Crystal record: Mg2V2IBr7 (Cm)

This crystal was modelled from MgVI4 (P2/m) by replacing 87.5% of the I by Br in an ordered pattern.

Structure relaxed by r2SCAN+D3(BJ) in our DFT code. Also run on that structure: G0W0@r2SCAN (VASP).

Computing times, on virtual CPUs of a shared AMD EPYC server
Method | k-points | One run
r2SCAN+D3(BJ) (our DFT code) | 4×4×4 | 2.8 min on 2 CPUs
HLE17 (VASP) | 4×4×4 | not given
HSE06+D3(BJ) (our DFT code) | 2×2×2 | 1.8 min on 1 CPU
G0W0@r2SCAN (VASP) | 2×2×2 | not given
evGW@r2SCAN (VASP) | 2×2×2 | not given
PBEsol+DMFT (w2dynamics) | 6×6×6 | not given
One run is the wall time to compute the 12-atom cell from scratch, at fixed geometry with those k-points, plus any analysis of its bands, orbitals and charges, which differs between methods. Semilocal runs correct the energies, forces and stresses of HSE06+D3(BJ) (our DFT code) for a coarse k-mesh, and a single run's time leaves them out. DMFT's k-points and times are for primitive cells, which can have fewer atoms, and one run covers its bands and all the iterations of its loop.

The G0W0@r2SCAN gap is rough, as its basis and k-mesh aren't fully converged. Spin-orbit coupling is left out of the properties listed below, though the crystal holds I. The formation energy's elemental references include the Br2 molecule and the I2 molecule. Bulk Mg2V2IBr7 was computed with parallel spins. At its relaxed geometry under rVV10, the lower of two antiparallel starts ends about 20 meV per magnetic atom lower, so the moment, gap and stability given are not the ground state's.

The crystal is monoclinic (Cm). Its primitive cell in POSCAR format:
Mg2V2IBr7
1.0
-0.0716 3.8482 6.3609
-0.0716 -3.8482 6.3609
6.6421 -3.8482 0.0323
Mg V Br I
2 2 7 1
Direct
0.9996 0.0051 0.9945
0.5009 0.5014 0.9995
0.505 0.4984 0.502
0.0004 0.003 0.502
0.5547 0.2183 0.3364
0.4489 0.7844 0.6645
0.952 0.2855 0.6665
0.451 0.783 0.1703
0.9533 0.2807 0.1703
0.049 0.7206 0.8289
0.5495 0.22 0.8289
0.0356 0.6996 0.336

At 0 K, r2SCAN+D3(BJ) finds no imaginary vibration at the zone centre. Its r2SCAN+D3(BJ) energy of mixing from MgVI4 and MgVBr4 in the P2/m structure is +6 meV/atom.

Method | Band gap (eV) | Formation energy (eV/atom) | Spin moment per atom (μB) | Volume per atom (Å³)
r2SCAN+D3(BJ) | 2.19 | −1.619 | 0.50 | 27.10
G0W0@r2SCAN | 3.93 | n/a | n/a | n/a

In r2SCAN+D3(BJ) the valence edge is mainly V d; the conduction edge is mainly V d. evGW@r2SCAN tends to overestimate gaps. The self-consistent evGW@r2SCAN in the program VASP gives a band gap of 4.65 eV. VdW-DF-cx in the program VASP disagrees on the band gap, giving 1.06 eV. Dynamical mean-field theory (PBEsol+DMFT in w2dynamics; U = 5.8 eV and J = 0.64 eV on V d; a static U of 3 eV on Br p and 3 eV on I p) describes the paramagnet at 600 K. Such results depend on U and J, and a gap is typically 0.6 eV off. The paramagnet is an insulator, whose states are 88% V d just below the gap and 85% just above. It has a gap of about 3.0 eV and unscreened d moments of up to 3.0 μB.